Relaxed structures: NaLaTi2O6

Hydrostatic pressure was applied to NaLaTi2O6. The atoms and the lattice relaxed at each pressure.

NaLaTi2O6 (I-42m), at 2 GPa, relaxed in PBEsol (VASP):
{"group": "I-42m", "cell": {"a": 5.384, "c": 7.775}, "sites": [["La", "2b", 0, 0, 0.5], ["Na", "2a", 0, 0, 0], ["O", "4c", 0, 0.5, 0], ["O", "8i", 0.2006, 0.2006, 0.7469], ["Ti", "4d", 0, 0.5, 0.25]]}

NaLaTi2O6 (I-42m), at 4 GPa, relaxed in PBEsol (VASP):
{"group": "I-42m", "cell": {"a": 5.363, "c": 7.754}, "sites": [["La", "2b", 0, 0, 0.5], ["Na", "2a", 0, 0, 0], ["O", "4c", 0, 0.5, 0], ["O", "8i", 0.1996, 0.1996, 0.7478], ["Ti", "4d", 0, 0.5, 0.25]]}

NaLaTi2O6 (I-42m), at 8 GPa, relaxed in PBEsol (VASP):
{"group": "I-42m", "cell": {"a": 5.324, "c": 7.717}, "sites": [["La", "2b", 0, 0, 0.5], ["Na", "2a", 0, 0, 0], ["O", "4c", 0, 0.5, 0], ["O", "8i", 0.1977, 0.1977, 0.7494], ["Ti", "4d", 0, 0.5, 0.25]]}
